Monoclinic In2GaAsP2 from first principles

In2GaAsP2 was modelled from GaP (P63mc) by replacing 33.3% of the P by As in an ordered pattern, then replacing 66.7% of the Ga by In in an ordered pattern.

VASP relaxed the cell in PBEsol, with PBE PAW potentials (P, Ga_d, As, In_d), a 450 eV cutoff, Gaussian smearing of 0.02 eV. That geometry also served for the hybrid HSE06+D3(BJ) (VASP). A copy was also relaxed with the machine-learned potential PET-OMAD-S.

Computing times, on virtual CPUs of a shared server
Method | k-points | One run
PBEsol (VASP) | 4×4×4 | not given
r2SCAN (GPAW) | 4×4×4 | 7.7 min on 2 CPUs
HSE06+D3(BJ) (VASP) | 2×2×2 | not given
PET-OMAD-S | n/a | under 1 s on 1 CPU
One run is the wall time to compute the 12-atom cell from scratch, at fixed geometry with those k-points, plus any analysis of its bands, orbitals and charges, which differs between methods.

The formation energy's elemental references include orthorhombic P.

data_In2GaAsP2
_symmetry_space_group_name_H-M 'Cc'
_symmetry_Int_Tables_number 9
_cell_length_a 12.285
_cell_length_b 7.082
_cell_length_c 6.706
_cell_angle_alpha 90
_cell_angle_beta 90.11
_cell_angle_gamma 90
loop_
_atom_site_label
_atom_site_fract_x
_atom_site_fract_y
_atom_site_fract_z
P1 0.3435 0.325 0.3835
P2 0.4985 0.1475 0.8576
As1 0.1578 0.1788 0.883
In1 0.3405 0.3343 0.0036
Ga1 0.4954 0.1559 0.5027
In2 0.1643 0.1773 0.4916

Band gap (eV): PBEsol gives 0.59, HSE06+D3(BJ) gives 1.53
Formation energy (eV/atom): PBEsol gives −0.246, PET-OMAD-S gives −0.251
Volume per atom (Å³): PBEsol gives 24.31, PET-OMAD-S gives 24.36
Bulk modulus (GPa): PET-OMAD-S gives 65

In PBEsol the gap is direct in this ordered cell; the valence edge is mainly P p and As p; the conduction edge is mainly P s and In s. The tight-binding model GFN1-xTB has no result, as it failed a test of convergence.

At 0 K, PET-OMAD-S finds no imaginary vibration in a supercell of 24 atoms. Its PBEsol energy of mixing from Ga3AsP2 and In3AsP2 in the Cmc21 structure is +4 meV/atom.